Relaxed structures: Cd5HgS3Se3

In Cd5HgS3Se3, one Hg atom in 4 was replaced by Li, Zn or Ga. All runs used one cell of 48 atoms, in which the atoms and the lattice relaxed.

Cd5HgS3Se3 (P3m1), relaxed in r2SCAN+rVV10:
{"group": "P3m1", "cell": {"a": 4.234, "c": 20.707}, "sites": [["Cd", "1b", "1/3", "2/3", 0.6658], ["Cd", "1b", "1/3", "2/3", 0.9984], ["Cd", "1c", "2/3", "1/3", 0.1576], ["Cd", "1c", "2/3", "1/3", 0.5066], ["Cd", "1c", "2/3", "1/3", 0.8393], ["Hg", "1b", "1/3", "2/3", 0.3334], ["S", "1b", "1/3", "2/3", 0.1212], ["S", "1c", "2/3", "1/3", 0.6292], ["S", "1c", "2/3", "1/3", 0.9618], ["Se", "1b", "1/3", "2/3", 0.4614], ["Se", "1b", "1/3", "2/3", 0.7937], ["Se", "1c", "2/3", "1/3", 0.2857]]}

Cd5HgS3Se3 (P3m1), relaxed in PBE0:
{"group": "P3m1", "cell": {"a": 4.258, "c": 20.808}, "sites": [["Cd", "1b", "1/3", "2/3", 0.6658], ["Cd", "1b", "1/3", "2/3", 0.9986], ["Cd", "1c", "2/3", "1/3", 0.158], ["Cd", "1c", "2/3", "1/3", 0.5062], ["Cd", "1c", "2/3", "1/3", 0.8391], ["Hg", "1b", "1/3", "2/3", 0.3331], ["S", "1b", "1/3", "2/3", 0.1213], ["S", "1c", "2/3", "1/3", 0.6289], ["S", "1c", "2/3", "1/3", 0.9617], ["Se", "1b", "1/3", "2/3", 0.4611], ["Se", "1b", "1/3", "2/3", 0.7938], ["Se", "1c", "2/3", "1/3", 0.2864]]}

Li substituting for Hg in Cd5HgS3Se3 (P3m1), 1 in 4, spin-polarized, relaxed in r2SCAN:
{"group": "P3m1", "cell": {"a": 8.458, "c": 20.832}, "sites": [["Cd", "1a", 0, 0, 0.6656], ["Cd", "1a", 0, 0, 0.9989], ["Cd", "1b", "1/3", "2/3", 0.1596], ["Cd", "1b", "1/3", "2/3", 0.5033], ["Cd", "1b", "1/3", "2/3", 0.8404], ["Cd", "3d", 0.0012, 0.5006, 0.6655], ["Cd", "3d", 0.3283, 0.1642, 0.5063], ["Cd", "3d", 0.3327, 0.1663, 0.1604], ["Cd", "3d", 0.3338, 0.1669, 0.8394], ["Cd", "3d", 0.5002, 0.0005, 0.9999], ["Hg", "3d", 0.5073, 0.0146, 0.3293], ["Li", "1a", 0, 0, 0.3396], ["S", "1a", 0, 0, 0.121], ["S", "1b", "1/3", "2/3", 0.6261], ["S", "1b", "1/3", "2/3", 0.9625], ["S", "3d", 0.3337, 0.1669, 0.6284], ["S", "3d", 0.3339, 0.1669, 0.9617], ["S", "3d", 0.5003, 0.0005, 0.1225], ["Se", "1a", 0, 0, 0.4586], ["Se", "1a", 0, 0, 0.7934], ["Se", "1b", "1/3", "2/3", 0.2879], ["Se", "3d", 0.0008, 0.5004, 0.7932], ["Se", "3d", 0.3127, 0.1563, 0.2878], ["Se", "3d", 0.5014, 0.0028, 0.4586]]}

Li substituting for Hg in Cd5HgS3Se3 (P3m1), 1 in 4, spin-polarized, relaxed in PBEsol:
{"group": "P3m1", "cell": {"a": 8.376, "c": 20.672}, "sites": [["Cd", "1a", 0, 0, 0.6656], ["Cd", "1a", 0, 0, 0.999], ["Cd", "1b", "1/3", "2/3", 0.1595], ["Cd", "1b", "1/3", "2/3", 0.5033], ["Cd", "1b", "1/3", "2/3", 0.8408], ["Cd", "3d", 0.0014, 0.5007, 0.6656], ["Cd", "3d", 0.3291, 0.1645, 0.5067], ["Cd", "3d", 0.3327, 0.1664, 0.1604], ["Cd", "3d", 0.3337, 0.1669, 0.8397], ["Cd", "3d", 0.5003, 0.0006, 0], ["Hg", "3d", 0.5072, 0.0143, 0.3289], ["Li", "1a", 0, 0, 0.3403], ["S", "1a", 0, 0, 0.121], ["S", "1b", "1/3", "2/3", 0.6259], ["S", "1b", "1/3", "2/3", 0.9626], ["S", "3d", 0.3338, 0.1669, 0.9617], ["S", "3d", 0.3339, 0.1669, 0.6286], ["S", "3d", 0.5003, 0.0006, 0.1224], ["Se", "1a", 0, 0, 0.459], ["Se", "1a", 0, 0, 0.7932], ["Se", "1b", "1/3", "2/3", 0.2876], ["Se", "3d", 0.0009, 0.5004, 0.7931], ["Se", "3d", 0.3112, 0.1556, 0.2875], ["Se", "3d", 0.5015, 0.0031, 0.4582]]}

Li substituting for Hg in Cd5HgS3Se3 (P3m1), 1 in 4, spin-polarized, relaxed in r2SCAN+rVV10:
{"group": "P3m1", "cell": {"a": 8.41, "c": 20.733}, "sites": [["Cd", "1a", 0, 0, 0.6656], ["Cd", "1a", 0, 0, 0.9988], ["Cd", "1b", "1/3", "2/3", 0.1601], ["Cd", "1b", "1/3", "2/3", 0.5027], ["Cd", "1b", "1/3", "2/3", 0.8407], ["Cd", "3d", 0.0015, 0.5008, 0.6653], ["Cd", "3d", 0.3284, 0.1642, 0.5063], ["Cd", "3d", 0.3324, 0.1662, 0.1606], ["Cd", "3d", 0.334, 0.167, 0.8396], ["Cd", "3d", 0.5003, 0.0006, 0.0002], ["Hg", "3d", 0.5077, 0.0155, 0.329], ["Li", "1a", 0, 0, 0.3399], ["S", "1a", 0, 0, 0.1209], ["S", "1b", "1/3", "2/3", 0.6256], ["S", "1b", "1/3", "2/3", 0.9628], ["S", "3d", 0.3337, 0.1669, 0.6284], ["S", "3d", 0.3341, 0.167, 0.9617], ["S", "3d", 0.5003, 0.0005, 0.1228], ["Se", "1a", 0, 0, 0.4582], ["Se", "1a", 0, 0, 0.7933], ["Se", "1b", "1/3", "2/3", 0.2882], ["Se", "3d", 0.001, 0.5005, 0.793], ["Se", "3d", 0.3107, 0.1554, 0.2879], ["Se", "3d", 0.5016, 0.0032, 0.4583]]}

Zn substituting for Hg in Cd5HgS3Se3 (P3m1), 1 in 4, relaxed in r2SCAN:
{"group": "P3m1", "cell": {"a": 8.481, "c": 20.73}, "sites": [["Cd", "1a", 0, 0, 0.6665], ["Cd", "1a", 0, 0, 0.9984], ["Cd", "1b", "1/3", "2/3", 0.1575], ["Cd", "1b", "1/3", "2/3", 0.5055], ["Cd", "1b", "1/3", "2/3", 0.8398], ["Cd", "3d", 0.3275, 0.1638, 0.5041], ["Cd", "3d", 0.3307, 0.1653, 0.161], ["Cd", "3d", 0.3348, 0.1674, 0.8392], ["Cd", "3d", 0.5004, 0.0008, 0.6643], ["Cd", "3d", 0.5004, 0.0009, 0.0001], ["Hg", "3d", 0.5009, 0.0018, 0.3324], ["S", "1a", 0, 0, 0.1214], ["S", "1b", "1/3", "2/3", 0.6283], ["S", "1b", "1/3", "2/3", 0.9629], ["S", "3d", 0.3314, 0.1657, 0.6271], ["S", "3d", 0.334, 0.167, 0.9621], ["S", "3d", 0.5012, 0.0024, 0.1233], ["Se", "1a", 0, 0, 0.4517], ["Se", "1a", 0, 0, 0.7944], ["Se", "1b", "1/3", "2/3", 0.2854], ["Se", "3d", 0.0004, 0.5002, 0.7929], ["Se", "3d", 0.3142, 0.1571, 0.2898], ["Se", "3d", 0.5003, 0.0006, 0.461], ["Zn", "1a", 0, 0, 0.3321]]}

Zn substituting for Hg in Cd5HgS3Se3 (P3m1), 1 in 4, relaxed in PBEsol:
{"group": "P3m1", "cell": {"a": 8.405, "c": 20.563}, "sites": [["Cd", "1a", 0, 0, 0.6664], ["Cd", "1a", 0, 0, 0.9984], ["Cd", "1b", "1/3", "2/3", 0.1572], ["Cd", "1b", "1/3", "2/3", 0.5058], ["Cd", "1b", "1/3", "2/3", 0.84], ["Cd", "3d", 0.3277, 0.1639, 0.5044], ["Cd", "3d", 0.3307, 0.1653, 0.1609], ["Cd", "3d", 0.3348, 0.1674, 0.8394], ["Cd", "3d", 0.5004, 0.0008, 0.6643], ["Cd", "3d", 0.5004, 0.0009, 0.0001], ["Hg", "3d", 0.5008, 0.0016, 0.3324], ["S", "1a", 0, 0, 0.1214], ["S", "1b", "1/3", "2/3", 0.6284], ["S", "1b", "1/3", "2/3", 0.9629], ["S", "3d", 0.3315, 0.1658, 0.6273], ["S", "3d", 0.3339, 0.167, 0.9621], ["S", "3d", 0.5012, 0.0024, 0.1232], ["Se", "1a", 0, 0, 0.4519], ["Se", "1a", 0, 0, 0.7943], ["Se", "1b", "1/3", "2/3", 0.2852], ["Se", "3d", 0.0005, 0.5002, 0.7928], ["Se", "3d", 0.3148, 0.1574, 0.2896], ["Se", "3d", 0.5003, 0.0006, 0.4608], ["Zn", "1a", 0, 0, 0.3321]]}

Zn substituting for Hg in Cd5HgS3Se3 (P3m1), 1 in 4, relaxed in r2SCAN+rVV10:
{"group": "P3m1", "cell": {"a": 8.436, "c": 20.632}, "sites": [["Cd", "1a", 0, 0, 0.6667], ["Cd", "1a", 0, 0, 0.9983], ["Cd", "1b", "1/3", "2/3", 0.1575], ["Cd", "1b", "1/3", "2/3", 0.5054], ["Cd", "1b", "1/3", "2/3", 0.84], ["Cd", "3d", 0.3271, 0.1635, 0.5042], ["Cd", "3d", 0.3306, 0.1653, 0.1611], ["Cd", "3d", 0.3351, 0.1676, 0.8393], ["Cd", "3d", 0.5004, 0.0008, 0.6641], ["Cd", "3d", 0.5004, 0.0009, 0.0002], ["Hg", "3d", 0.501, 0.002, 0.3324], ["S", "1a", 0, 0, 0.1213], ["S", "1b", "1/3", "2/3", 0.6282], ["S", "1b", "1/3", "2/3", 0.963], ["S", "3d", 0.3312, 0.1656, 0.6272], ["S", "3d", 0.3341, 0.167, 0.9621], ["S", "3d", 0.5013, 0.0025, 0.1234], ["Se", "1a", 0, 0, 0.4514], ["Se", "1a", 0, 0, 0.7945], ["Se", "1b", "1/3", "2/3", 0.2854], ["Se", "3d", 0.0006, 0.5003, 0.7927], ["Se", "3d", 0.3142, 0.1571, 0.2898], ["Se", "3d", 0.5004, 0.0009, 0.4609], ["Zn", "1a", 0, 0, 0.332]]}

Zn substituting for Hg in Cd5HgS3Se3 (P3m1), 1 in 4, relaxed in PBE0:
{"group": "P3m1", "cell": {"a": 8.485, "c": 20.742}, "sites": [["Cd", "1a", 0, 0, 0.6661], ["Cd", "1a", 0, 0, 0.9987], ["Cd", "1b", "1/3", "2/3", 0.1581], ["Cd", "1b", "1/3", "2/3", 0.5054], ["Cd", "1b", "1/3", "2/3", 0.8396], ["Cd", "3d", 0.3286, 0.1643, 0.504], ["Cd", "3d", 0.331, 0.1655, 0.161], ["Cd", "3d", 0.3344, 0.1672, 0.8392], ["Cd", "3d", 0.5003, 0.0007, 0.6644], ["Cd", "3d", 0.5004, 0.0007, 0.0001], ["Hg", "3d", 0.5008, 0.0016, 0.3323], ["S", "1a", 0, 0, 0.1217], ["S", "1b", "1/3", "2/3", 0.6282], ["S", "1b", "1/3", "2/3", 0.9627], ["S", "3d", 0.3318, 0.1659, 0.627], ["S", "3d", 0.3338, 0.1669, 0.962], ["S", "3d", 0.501, 0.002, 0.1233], ["Se", "1a", 0, 0, 0.4525], ["Se", "1a", 0, 0, 0.7941], ["Se", "1b", "1/3", "2/3", 0.2861], ["Se", "3d", 0.0003, 0.5001, 0.793], ["Se", "3d", 0.3161, 0.1581, 0.2899], ["Se", "3d", 0.5002, 0.0004, 0.4607], ["Zn", "1a", 0, 0, 0.3322]]}

Zn substituting for Hg in Cd5HgS3Se3 (P3m1), 1 in 4, relaxed in HSE06:
{"group": "P3m1", "cell": {"a": 8.493, "c": 20.758}, "sites": [["Cd", "1a", 0, 0, 0.6661], ["Cd", "1a", 0, 0, 0.9988], ["Cd", "1b", "1/3", "2/3", 0.1581], ["Cd", "1b", "1/3", "2/3", 0.5054], ["Cd", "1b", "1/3", "2/3", 0.8395], ["Cd", "3d", 0.3286, 0.1643, 0.504], ["Cd", "3d", 0.331, 0.1655, 0.161], ["Cd", "3d", 0.3344, 0.1672, 0.8392], ["Cd", "3d", 0.5003, 0.0007, 0.6644], ["Cd", "3d", 0.5004, 0.0007, 0], ["Hg", "3d", 0.5008, 0.0016, 0.3323], ["S", "1a", 0, 0, 0.1217], ["S", "1b", "1/3", "2/3", 0.6281], ["S", "1b", "1/3", "2/3", 0.9626], ["S", "3d", 0.3318, 0.1659, 0.627], ["S", "3d", 0.3338, 0.1669, 0.962], ["S", "3d", 0.501, 0.002, 0.1233], ["Se", "1a", 0, 0, 0.4526], ["Se", "1a", 0, 0, 0.7941], ["Se", "1b", "1/3", "2/3", 0.2861], ["Se", "3d", 0.0003, 0.5001, 0.793], ["Se", "3d", 0.3162, 0.1581, 0.29], ["Se", "3d", 0.5002, 0.0004, 0.4606], ["Zn", "1a", 0, 0, 0.3323]]}

Ga substituting for Hg in Cd5HgS3Se3 (P3m1), 1 in 4, relaxed in r2SCAN:
{"group": "P3m1", "cell": {"a": 8.509, "c": 20.761}, "sites": [["Cd", "1a", 0, 0, 0.6673], ["Cd", "1a", 0, 0, 0.9971], ["Cd", "1b", "1/3", "2/3", 0.1546], ["Cd", "1b", "1/3", "2/3", 0.5087], ["Cd", "1b", "1/3", "2/3", 0.8397], ["Cd", "3d", 0.3297, 0.1648, 0.5047], ["Cd", "3d", 0.3298, 0.1649, 0.159], ["Cd", "3d", 0.3349, 0.1674, 0.8393], ["Cd", "3d", 0.5005, 0.0009, 0.9992], ["Cd", "3d", 0.5009, 0.0018, 0.665], ["Ga", "1a", 0, 0, 0.329], ["Hg", "3d", 0.0059, 0.503, 0.3342], ["S", "1a", 0, 0, 0.1207], ["S", "1b", "1/3", "2/3", 0.6304], ["S", "1b", "1/3", "2/3", 0.9631], ["S", "3d", 0.3307, 0.1654, 0.6271], ["S", "3d", 0.334, 0.167, 0.9622], ["S", "3d", 0.5016, 0.0031, 0.1231], ["Se", "1a", 0, 0, 0.4492], ["Se", "1a", 0, 0, 0.7949], ["Se", "1b", "1/3", "2/3", 0.2832], ["Se", "3d", 0.0002, 0.5001, 0.7934], ["Se", "3d", 0.0013, 0.5006, 0.4621], ["Se", "3d", 0.3138, 0.1569, 0.29]]}

Ga substituting for Hg in Cd5HgS3Se3 (P3m1), 1 in 4, relaxed in PBEsol:
{"group": "P3m1", "cell": {"a": 8.43, "c": 20.604}, "sites": [["Cd", "1a", 0, 0, 0.6671], ["Cd", "1a", 0, 0, 0.9972], ["Cd", "1b", "1/3", "2/3", 0.1544], ["Cd", "1b", "1/3", "2/3", 0.5089], ["Cd", "1b", "1/3", "2/3", 0.8399], ["Cd", "3d", 0.3298, 0.1649, 0.5051], ["Cd", "3d", 0.3301, 0.1651, 0.1588], ["Cd", "3d", 0.3348, 0.1674, 0.8395], ["Cd", "3d", 0.5004, 0.0009, 0.9992], ["Cd", "3d", 0.5009, 0.0018, 0.6651], ["Ga", "1a", 0, 0, 0.3292], ["Hg", "3d", 0.0058, 0.5029, 0.3343], ["S", "1a", 0, 0, 0.1207], ["S", "1b", "1/3", "2/3", 0.6304], ["S", "1b", "1/3", "2/3", 0.9631], ["S", "3d", 0.331, 0.1655, 0.6273], ["S", "3d", 0.334, 0.167, 0.9622], ["S", "3d", 0.5015, 0.003, 0.1229], ["Se", "1a", 0, 0, 0.4502], ["Se", "1a", 0, 0, 0.7947], ["Se", "1b", "1/3", "2/3", 0.2831], ["Se", "3d", 0.0003, 0.5001, 0.7933], ["Se", "3d", 0.0013, 0.5006, 0.4619], ["Se", "3d", 0.3169, 0.1584, 0.2896]]}

Ga substituting for Hg in Cd5HgS3Se3 (P3m1), 1 in 4, relaxed in r2SCAN+rVV10:
{"group": "P3m1", "cell": {"a": 8.463, "c": 20.661}, "sites": [["Cd", "1a", 0, 0, 0.6675], ["Cd", "1a", 0, 0, 0.997], ["Cd", "1b", "1/3", "2/3", 0.1543], ["Cd", "1b", "1/3", "2/3", 0.5088], ["Cd", "1b", "1/3", "2/3", 0.8399], ["Cd", "3d", 0.329, 0.1645, 0.5047], ["Cd", "3d", 0.3298, 0.1649, 0.1592], ["Cd", "3d", 0.3352, 0.1676, 0.8394], ["Cd", "3d", 0.5005, 0.001, 0.9993], ["Cd", "3d", 0.501, 0.0021, 0.6649], ["Ga", "1a", 0, 0, 0.3287], ["Hg", "3d", 0.006, 0.503, 0.3343], ["S", "1a", 0, 0, 0.1207], ["S", "1b", "1/3", "2/3", 0.6305], ["S", "1b", "1/3", "2/3", 0.9633], ["S", "3d", 0.3305, 0.1653, 0.6271], ["S", "3d", 0.3341, 0.1671, 0.9623], ["S", "3d", 0.5017, 0.0034, 0.1232], ["Se", "1a", 0, 0, 0.4488], ["Se", "1a", 0, 0, 0.795], ["Se", "1b", "1/3", "2/3", 0.2829], ["Se", "3d", 0.0003, 0.5002, 0.7932], ["Se", "3d", 0.0012, 0.5006, 0.462], ["Se", "3d", 0.3146, 0.1573, 0.2899]]}

Ga substituting for Hg in Cd5HgS3Se3 (P3m1), 1 in 4, relaxed in HSE06:
{"group": "P3m1", "cell": {"a": 8.519, "c": 20.795}, "sites": [["Cd", "1a", 0, 0, 0.6669], ["Cd", "1a", 0, 0, 0.9975], ["Cd", "1b", "1/3", "2/3", 0.1555], ["Cd", "1b", "1/3", "2/3", 0.5084], ["Cd", "1b", "1/3", "2/3", 0.8394], ["Cd", "3d", 0.3303, 0.1651, 0.1591], ["Cd", "3d", 0.3309, 0.1654, 0.5046], ["Cd", "3d", 0.3345, 0.1672, 0.8392], ["Cd", "3d", 0.5004, 0.0008, 0.9992], ["Cd", "3d", 0.5008, 0.0015, 0.6651], ["Ga", "1a", 0, 0, 0.3294], ["Hg", "3d", 0.0058, 0.5029, 0.3341], ["S", "1a", 0, 0, 0.121], ["S", "1b", "1/3", "2/3", 0.6301], ["S", "1b", "1/3", "2/3", 0.9627], ["S", "3d", 0.3311, 0.1656, 0.627], ["S", "3d", 0.3338, 0.1669, 0.9621], ["S", "3d", 0.5013, 0.0026, 0.123], ["Se", "1a", 0, 0, 0.4498], ["Se", "1a", 0, 0, 0.7945], ["Se", "1b", "1/3", "2/3", 0.2841], ["Se", "3d", 0, 0.5, 0.7934], ["Se", "3d", 0.0014, 0.5007, 0.4618], ["Se", "3d", 0.3149, 0.1575, 0.2902]]}
